Crystal record: Nb4SiGe2Sn3 (Imm2)

This crystal was built from Si5Ge2Sn3 (Cm; itself made from Sn by substitution) by replacing 80% of the Si by Nb in an ordered pattern.

Method
Structure relaxed by PBEsol in the program VASP. Relaxed separately: the machine-learned potential MACE-MPA-0.

Computing times, on virtual CPUs of a shared server
Method | k-points | One run
PBEsol (VASP) | 7×5×7 | 4 min on 6 CPUs
SCAN (VASP) | 7×5×7 | 2.4 min on 12 CPUs
MACE-MPA-0 | n/a | under 1 s on 1 CPU
One run is the wall time to compute the 10-atom cell from scratch, at fixed geometry with those k-points, plus any analysis of its bands, orbitals and charges, which differs between methods.

An atom moved by 1.1 Å as the cell relaxed, so its bonds may not be those that it was built with. The cell's proportions changed by 98% as it relaxed. A machine-learned potential finds that this structure, once disturbed, distorts and gains at least 122 meV per atom. The density of states is a broadened average over interpolated bands, and can be 20% or more from the value at the Fermi level itself.

Structure
The crystal is orthorhombic (Imm2). Its primitive cell in extended XYZ format, in Å:
10
Lattice="0.9712 -5.0984 0 -0.9619 -0.1832 3.5605 -10.1637 0.7056 -4.6245" pbc="T T T"
Si -5.561 -3.701 -2.363
Nb -4.456 -3.491 -0.139
Nb -9.242 -1.761 -3.258
Nb -7.702 -4.109 -1.048
Nb -5.979 -1.139 -2.344
Ge -4.689 -0.893 -0.068
Ge -8.153 -1.553 -1.038
Sn -3.279 -0.625 2.242
Sn -1.717 -2.969 0.628
Sn -9.432 -4.438 -3.447

Properties
Property | PBEsol | MACE-MPA-0
Formation energy (eV/atom) | 0.022 | 0.026
Volume per atom (Å³) | 20.56 | 21.10
Density of states within 0.4 eV of E_F (states/eV per atom) | 0.63 | n/a

It has no band gap in PBEsol, and the states at the Fermi level are mainly Nb d.

Stability
At 0 K, MACE-MPA-0 finds it unstable, with imaginary vibration at the zone centre (down to 71i cm⁻¹). In PBEsol it is unstable against its elements.